Relaxed structures: Ag2CuInSe4

Films of Ag2CuInSe4 with (100) faces were cut to different thicknesses. Each has the bulk's composition, and bare surfaces. The in-plane lattice was held at the bulk's, and all atoms relaxed.

Ag2CuInSe4 (I-42m), relaxed in PBEsol:
{"group": "I-42m", "cell": {"a": 7.112, "c": 6.974}, "sites": [["Ag", "4d", 0, 0.5, 0.25], ["Cu", "2a", 0, 0, 0], ["In", "2b", 0, 0, 0.5], ["Se", "8i", 0.1783, 0.1783, 0.7739]]}

The (100) surface of Ag2CuInSe4 (I-42m), 3.6 Å film, relaxed in r2SCAN:
8
Lattice="7.2194 0 0 0 7.0298 0 0 0 15.5365" pbc="T T F"
Se 2.213 1.935 6.712
Se 5.007 5.095 6.712
In 3.61 0 7.768
Ag 0 1.908 7.768
Cu 3.61 3.515 7.768
Ag 0 5.121 7.768
Se 5.007 1.935 8.825
Se 2.213 5.095 8.825

The (100) surface of Ag2CuInSe4 (I-42m), 3.6 Å film, relaxed in PBEsol:
8
Lattice="7.1125 0 0 0 6.9736 0 0 0 15.5365" pbc="T T F"
Se 2.175 1.932 6.702
Se 4.938 5.041 6.702
In 3.556 0 7.768
Ag 0 1.93 7.768
Cu 3.556 3.487 7.768
Ag 0 5.043 7.768
Se 4.938 1.932 8.834
Se 2.175 5.041 8.834

The (100) surface of Ag2CuInSe4 (I-42m), 7.1 Å film, relaxed in r2SCAN:
16
Lattice="7.2194 0 0 0 7.0298 0 0 0 19.0928" pbc="T T F"
Se 2.112 1.916 6.436
Se 5.107 5.114 6.436
In 3.61 0 7.336
Cu 3.61 3.515 7.324
Ag 0.31 1.792 8.204
Ag 6.91 5.238 8.204
Se 5 1.931 8.495
Se 2.22 5.099 8.495
Se 1.39 1.584 10.598
Se 5.83 5.446 10.598
Ag 3.919 1.723 10.888
Ag 3.3 5.307 10.888
Cu 0 0 11.769
In 0 3.515 11.757
Se 5.722 1.599 12.657
Se 1.498 5.431 12.657

The (100) surface of Ag2CuInSe4 (I-42m), 7.1 Å film, relaxed in PBEsol:
16
Lattice="7.1125 0 0 0 6.9736 0 0 0 19.0928" pbc="T T F"
Se 2.066 1.91 6.46
Se 5.046 5.064 6.46
Cu 3.556 3.487 7.337
In 3.556 0 7.38
Ag 0.304 1.849 8.221
Ag 6.809 5.124 8.221
Se 4.926 1.942 8.534
Se 2.186 5.031 8.534
Se 1.37 1.545 10.559
Se 5.742 5.429 10.559
Ag 3.86 1.638 10.872
Ag 3.253 5.336 10.872
In 0 3.487 11.713
Cu 0 0 11.756
Se 5.623 1.577 12.633
Se 1.49 5.397 12.633

The (100) surface of Ag2CuInSe4 (I-42m), 10.7 Å film, relaxed in r2SCAN:
24
Lattice="7.2194 0 0 0 7.0298 0 0 0 22.649" pbc="T T F"
Se 2.17 1.886 6.377
Se 5.05 5.144 6.377
Cu 3.61 3.515 7.316
In 3.61 0 7.475
Ag 0.119 1.912 7.826
Ag 7.101 5.117 7.826
Se 4.94 1.98 8.611
Se 2.279 5.05 8.611
Se 1.372 1.582 10.223
Se 5.848 5.448 10.223
Cu 0 0 11.325
Ag 3.61 1.786 11.325
In 0 3.515 11.325
Ag 3.61 5.244 11.325
Se 5.848 1.582 12.426
Se 1.372 5.448 12.426
Se 2.279 1.98 14.038
Se 4.94 5.05 14.038
Ag 7.101 1.912 14.823
Ag 0.119 5.117 14.823
In 3.61 0 15.174
Cu 3.61 3.515 15.333
Se 5.05 1.886 16.272
Se 2.17 5.144 16.272

The (100) surface of Ag2CuInSe4 (I-42m), 10.7 Å film, relaxed in PBEsol:
24
Lattice="7.1125 0 0 0 6.9736 0 0 0 22.649" pbc="T T F"
Se 2.12 1.867 6.512
Se 4.992 5.107 6.512
Cu 3.556 3.487 7.431
In 3.556 0 7.661
Ag 0.075 1.978 7.93
Ag 7.037 4.995 7.93
Se 4.838 2.004 8.829
Se 2.274 4.969 8.829
Se 1.353 1.55 10.217
Se 5.76 5.424 10.217
Cu 0 0 11.325
Ag 3.556 1.783 11.325
In 0 3.487 11.325
Ag 3.556 5.191 11.325
Se 5.76 1.55 12.432
Se 1.353 5.424 12.432
Se 2.274 2.004 13.82
Se 4.838 4.969 13.82
Ag 7.037 1.978 14.719
Ag 0.075 4.995 14.719
In 3.556 0 14.988
Cu 3.556 3.487 15.218
Se 4.992 1.867 16.137
Se 2.12 5.107 16.137

The (100) surface of Ag2CuInSe4 (I-42m), 14.2 Å film, relaxed in r2SCAN:
32
Lattice="7.2194 0 0 0 7.0298 0 0 0 26.2053" pbc="T T F"
Se 2.163 1.88 6.426
Se 5.056 5.15 6.426
Cu 3.61 3.515 7.376
In 3.61 0 7.514
Ag 0.123 1.862 7.906
Ag 7.097 5.168 7.906
Se 4.932 1.956 8.73
Se 2.287 5.074 8.73
Se 1.363 1.595 10.262
Se 5.857 5.435 10.262
Ag 3.736 1.747 11.193
Ag 3.483 5.283 11.193
Cu 0 0 11.381
In 0 3.515 11.413
Se 5.9 1.584 12.573
Se 1.319 5.445 12.573
Se 2.291 1.93 13.632
Se 4.929 5.099 13.632
In 3.61 0 14.793
Cu 3.61 3.515 14.824
Ag 0.126 1.768 15.012
Ag 7.093 5.262 15.012
Se 4.972 1.92 15.944
Se 2.247 5.11 15.944
Se 1.322 1.559 17.475
Se 5.897 5.471 17.475
Ag 3.732 1.653 18.299
Ag 3.487 5.377 18.299
In 0 3.515 18.692
Cu 0 0 18.829
Se 5.773 1.635 19.779
Se 1.446 5.395 19.779

The (100) surface of Ag2CuInSe4 (I-42m), 14.2 Å film, relaxed in PBEsol:
32
Lattice="7.1125 0 0 0 6.9736 0 0 0 26.2053" pbc="T T F"
Se 2.124 1.869 6.531
Se 4.988 5.105 6.531
Cu 3.556 3.487 7.475
In 3.556 0 7.651
Ag 0.122 1.922 8.011
Ag 6.99 5.052 8.011
Se 4.864 1.976 8.858
Se 2.249 4.998 8.858
Se 1.353 1.551 10.305
Se 5.76 5.423 10.305
Ag 3.689 1.723 11.244
Ag 3.424 5.25 11.244
Cu 0 0 11.445
In 0 3.487 11.429
Se 5.816 1.572 12.635
Se 1.296 5.401 12.635
Se 2.26 1.915 13.57
Se 4.852 5.059 13.57
In 3.556 0 14.776
Cu 3.556 3.487 14.76
Ag 0.133 1.763 14.961
Ag 6.98 5.21 14.961
Se 4.909 1.936 15.901
Se 2.204 5.038 15.901
Se 1.308 1.511 17.347
Se 5.805 5.463 17.347
Ag 3.679 1.565 18.194
Ag 3.434 5.409 18.194
In 0 3.487 18.554
Cu 0 0 18.73
Se 5.681 1.618 19.675
Se 1.432 5.356 19.675
